Relaxed structures: WMo2

Films of WMo2 with (010) faces were cut to different thicknesses. Each has the bulk's composition, and bare surfaces. Indices refer to the conventional cell of the ordered crystal (Fmmm). On the cubic axes of the simpler crystal in which Mo and W aren't told apart, (010) is of the type {110}. The in-plane lattice was held at the bulk's, and all atoms relaxed.

The (010) surface of WMo2 (Fmmm), 4.5 Å film, relaxed in PBE (VASP):
6
Lattice="3.1712 0 0 -1.5856 6.7223 0 0 0 15.2433" pbc="T T F"
W 1.586 0 6.596
Mo 0 2.238 6.609
Mo 1.586 4.484 6.609
W 0 0 8.647
Mo 1.586 2.238 8.635
Mo 0 4.484 8.635

The (010) surface of WMo2 (Fmmm), 6.7 Å film, relaxed in PBE (VASP):
9
Lattice="3.1712 0 0 -1.5856 6.7223 0 0 0 17.4866" pbc="T T F"
W 1.586 0 6.577
Mo 0 2.24 6.581
Mo 1.586 4.482 6.581
W 0 0 8.743
Mo 1.586 2.245 8.743
Mo 0 4.477 8.743
W 1.586 0 10.91
Mo 0 2.24 10.906
Mo 1.586 4.482 10.906

The (010) surface of WMo2 (Fmmm), 9.0 Å film, relaxed in PBE (VASP):
12
Lattice="3.1712 0 0 -1.5856 6.7223 0 0 0 19.7299" pbc="T T F"
W 1.586 0 6.569
Mo 0 2.229 6.578
Mo 1.586 4.493 6.578
W 0 0 8.74
Mo 1.586 2.243 8.733
Mo 0 4.479 8.733
W 1.586 0 10.99
Mo 0 2.243 10.997
Mo 1.586 4.479 10.997
W 0 0 13.161
Mo 1.586 2.229 13.152
Mo 0 4.493 13.152

The (010) surface of WMo2 (Fmmm), 11.2 Å film, relaxed in PBE (VASP):
15
Lattice="3.1712 0 0 -1.5856 6.7223 0 0 0 21.9733" pbc="T T F"
W 1.586 0 6.583
Mo 0 2.231 6.593
Mo 1.586 4.491 6.593
W 0 0 8.738
Mo 1.586 2.242 8.731
Mo 0 4.48 8.731
W 1.586 0 10.987
Mo 0 2.246 10.987
Mo 1.586 4.476 10.987
W 0 0 13.236
Mo 1.586 2.242 13.242
Mo 0 4.48 13.242
W 1.586 0 15.39
Mo 0 2.231 15.38
Mo 1.586 4.491 15.38
